Relaxed structures: IrTe6I3

In IrTe6I3, one I atom in 12 was replaced by Cl or Br. All runs used one cell of 40 atoms, in which the atoms and the lattice relaxed.

IrTe6I3 (R-3c), relaxed in HSE06+D3 (VASP):
{"group": "R-3c", "cell": {"a": 15.583, "c": 9.913}, "sites": [["I", "18e", 0, 0.2647, 0.25], ["Ir", "6a", 0, 0, 0.25], ["Te", "36f", 0.0682, 0.1611, 0.5953]]}

IrTe6I3 (R-3c), relaxed in rev-vdW-DF2 (Quantum ESPRESSO):
{"group": "R-3c", "cell": {"a": 15.479, "c": 10.072}, "sites": [["I", "18e", 0, 0.2706, 0.25], ["Ir", "6a", 0, 0, 0.25], ["Te", "36f", 0.0693, 0.1646, 0.5962]]}

IrTe6I3 (R-3c), relaxed in r2SCAN+D3(BJ) (VASP):
{"group": "R-3c", "cell": {"a": 15.469, "c": 10.006}, "sites": [["I", "18e", 0, 0.2686, 0.25], ["Ir", "6a", 0, 0, 0.25], ["Te", "36f", 0.0687, 0.1631, 0.5959]]}

Cl substituting for I in IrTe6I3 (R-3c), 1 in 12, relaxed in HSE06+D3 (VASP):
{"group": "C2", "cell": {"a": 16.007, "b": 15.507, "c": 11.063, "beta": 92.1}, "sites": [["Cl", "2a", 0, 0.1198, 0], ["I", "2b", 0, 0.6397, 0.5], ["I", "4c", 0.1171, 0.5083, 0.9835], ["I", "4c", 0.1174, 0.0105, 0.4838], ["I", "4c", 0.1289, 0.2424, 0.7731], ["I", "4c", 0.1334, 0.7423, 0.267], ["I", "4c", 0.2498, 0.61, 0.7505], ["Ir", "2a", 0, 0.8756, 0], ["Ir", "2b", 0, 0.3739, 0.5], ["Ir", "4c", 0.2494, 0.8759, 0.7499], ["Te", "4c", 0.0311, 0.9924, 0.8318], ["Te", "4c", 0.0313, 0.4891, 0.3284], ["Te", "4c", 0.0431, 0.7482, 0.8531], ["Te", "4c", 0.0439, 0.2465, 0.3531], ["Te", "4c", 0.091, 0.8664, 0.6658], ["Te", "4c", 0.0933, 0.3616, 0.1641], ["Te", "4c", 0.1573, 0.3868, 0.5866], ["Te", "4c", 0.1574, 0.8882, 0.0862], ["Te", "4c", 0.2059, 0.5024, 0.3975], ["Te", "4c", 0.2069, 0.0039, 0.8971], ["Te", "4c", 0.218, 0.7607, 0.9214], ["Te", "4c", 0.2196, 0.2599, 0.4213]]}

Cl substituting for I in IrTe6I3 (R-3c), 1 in 12, relaxed in rev-vdW-DF2 (Quantum ESPRESSO):
{"group": "C2", "cell": {"a": 16.16, "b": 15.415, "c": 11.08, "beta": 93.19}, "sites": [["Cl", "2a", 0, 0.1275, 0], ["I", "2b", 0, 0.6448, 0.5], ["I", "4c", 0.1142, 0.511, 0.9781], ["I", "4c", 0.1148, 0.0128, 0.4776], ["I", "4c", 0.1308, 0.2407, 0.7817], ["I", "4c", 0.1367, 0.739, 0.2717], ["I", "4c", 0.2489, 0.6044, 0.7503], ["Ir", "2a", 0, 0.8764, 0], ["Ir", "2b", 0, 0.3732, 0.5], ["Ir", "4c", 0.2493, 0.8757, 0.7498], ["Te", "4c", 0.0299, 0.4907, 0.3264], ["Te", "4c", 0.0299, 0.9955, 0.8301], ["Te", "4c", 0.0417, 0.7457, 0.8528], ["Te", "4c", 0.0433, 0.2433, 0.3523], ["Te", "4c", 0.0896, 0.8661, 0.6623], ["Te", "4c", 0.0924, 0.3603, 0.1601], ["Te", "4c", 0.1581, 0.3869, 0.5911], ["Te", "4c", 0.1586, 0.8892, 0.09], ["Te", "4c", 0.2069, 0.5048, 0.3984], ["Te", "4c", 0.2082, 0.0069, 0.8975], ["Te", "4c", 0.219, 0.7586, 0.9232], ["Te", "4c", 0.2213, 0.2575, 0.4232]]}

Cl substituting for I in IrTe6I3 (R-3c), 1 in 12, relaxed in r2SCAN+D3(BJ) (VASP):
{"group": "C2", "cell": {"a": 16.077, "b": 15.395, "c": 11.057, "beta": 92.85}, "sites": [["Cl", "2a", 0, 0.1251, 0], ["I", "2b", 0, 0.6432, 0.5], ["I", "4c", 0.1153, 0.5097, 0.98], ["I", "4c", 0.1158, 0.0118, 0.4799], ["I", "4c", 0.1297, 0.2414, 0.7791], ["I", "4c", 0.1358, 0.7401, 0.2694], ["I", "4c", 0.249, 0.6063, 0.7502], ["Ir", "2a", 0, 0.8763, 0], ["Ir", "2b", 0, 0.3734, 0.5], ["Ir", "4c", 0.2493, 0.8758, 0.7499], ["Te", "4c", 0.0304, 0.9944, 0.8308], ["Te", "4c", 0.0304, 0.4899, 0.3273], ["Te", "4c", 0.0422, 0.7468, 0.8533], ["Te", "4c", 0.0436, 0.2445, 0.3529], ["Te", "4c", 0.0902, 0.8661, 0.6639], ["Te", "4c", 0.0929, 0.3605, 0.162], ["Te", "4c", 0.1577, 0.3869, 0.589], ["Te", "4c", 0.158, 0.8891, 0.0882], ["Te", "4c", 0.2064, 0.5038, 0.3978], ["Te", "4c", 0.2077, 0.0059, 0.897], ["Te", "4c", 0.2186, 0.7596, 0.9223], ["Te", "4c", 0.2208, 0.2585, 0.4224]]}

Br substituting for I in IrTe6I3 (R-3c), 1 in 12, relaxed in HSE06+D3 (VASP):
{"group": "C2", "cell": {"a": 15.997, "b": 15.517, "c": 11.1, "beta": 92.12}, "sites": [["Br", "2a", 0, 0.1296, 0], ["I", "2b", 0, 0.6397, 0.5], ["I", "4c", 0.1172, 0.5079, 0.9843], ["I", "4c", 0.1175, 0.0095, 0.4845], ["I", "4c", 0.1304, 0.2421, 0.7696], ["I", "4c", 0.133, 0.7427, 0.2665], ["I", "4c", 0.25, 0.6098, 0.7506], ["Ir", "2a", 0, 0.8756, 0], ["Ir", "2b", 0, 0.374, 0.5], ["Ir", "4c", 0.2497, 0.8755, 0.75], ["Te", "4c", 0.031, 0.4891, 0.3288], ["Te", "4c", 0.0311, 0.9916, 0.8307], ["Te", "4c", 0.0431, 0.7481, 0.8537], ["Te", "4c", 0.0436, 0.2467, 0.3536], ["Te", "4c", 0.0914, 0.865, 0.666], ["Te", "4c", 0.0927, 0.3617, 0.1648], ["Te", "4c", 0.1576, 0.3868, 0.5855], ["Te", "4c", 0.1577, 0.8881, 0.0853], ["Te", "4c", 0.2061, 0.5023, 0.3966], ["Te", "4c", 0.207, 0.0034, 0.8964], ["Te", "4c", 0.2184, 0.7605, 0.9212], ["Te", "4c", 0.2195, 0.2598, 0.4208]]}

Br substituting for I in IrTe6I3 (R-3c), 1 in 12, relaxed in rev-vdW-DF2 (Quantum ESPRESSO):
{"group": "C2", "cell": {"a": 16.15, "b": 15.43, "c": 11.115, "beta": 93.25}, "sites": [["Br", "2a", 0, 0.1365, 0], ["I", "2b", 0, 0.645, 0.5], ["I", "4c", 0.1143, 0.5107, 0.9787], ["I", "4c", 0.1148, 0.0122, 0.4786], ["I", "4c", 0.1327, 0.2401, 0.7772], ["I", "4c", 0.1361, 0.7395, 0.2717], ["I", "4c", 0.2493, 0.6042, 0.7503], ["Ir", "2a", 0, 0.876, 0], ["Ir", "2b", 0, 0.3736, 0.5], ["Ir", "4c", 0.2496, 0.8753, 0.7499], ["Te", "4c", 0.0296, 0.4909, 0.3268], ["Te", "4c", 0.0297, 0.9942, 0.8289], ["Te", "4c", 0.0419, 0.7455, 0.8532], ["Te", "4c", 0.0428, 0.2436, 0.3528], ["Te", "4c", 0.0901, 0.8645, 0.6623], ["Te", "4c", 0.0917, 0.3606, 0.1608], ["Te", "4c", 0.1586, 0.3872, 0.5898], ["Te", "4c", 0.1588, 0.8889, 0.0891], ["Te", "4c", 0.207, 0.5048, 0.3975], ["Te", "4c", 0.2081, 0.0062, 0.8969], ["Te", "4c", 0.2197, 0.7583, 0.923], ["Te", "4c", 0.2211, 0.2575, 0.4228]]}

Br substituting for I in IrTe6I3 (R-3c), 1 in 12, relaxed in r2SCAN+D3(BJ) (VASP):
{"group": "C2", "cell": {"a": 16.067, "b": 15.412, "c": 11.091, "beta": 92.9}, "sites": [["Br", "2a", 0, 0.1343, 0], ["I", "2b", 0, 0.6432, 0.5], ["I", "4c", 0.1154, 0.5095, 0.9807], ["I", "4c", 0.1157, 0.0113, 0.4809], ["I", "4c", 0.1316, 0.2409, 0.7747], ["I", "4c", 0.1351, 0.7405, 0.2694], ["I", "4c", 0.2494, 0.6061, 0.7503], ["Ir", "2a", 0, 0.876, 0], ["Ir", "2b", 0, 0.3737, 0.5], ["Ir", "4c", 0.2496, 0.8754, 0.75], ["Te", "4c", 0.0301, 0.49, 0.3276], ["Te", "4c", 0.0302, 0.9932, 0.8297], ["Te", "4c", 0.0424, 0.7466, 0.8538], ["Te", "4c", 0.0432, 0.2448, 0.3533], ["Te", "4c", 0.0907, 0.8647, 0.6639], ["Te", "4c", 0.0922, 0.3608, 0.1626], ["Te", "4c", 0.1581, 0.3871, 0.5879], ["Te", "4c", 0.1583, 0.8888, 0.0874], ["Te", "4c", 0.2066, 0.5038, 0.3968], ["Te", "4c", 0.2076, 0.0052, 0.8965], ["Te", "4c", 0.2192, 0.7594, 0.9222], ["Te", "4c", 0.2206, 0.2585, 0.4219]]}
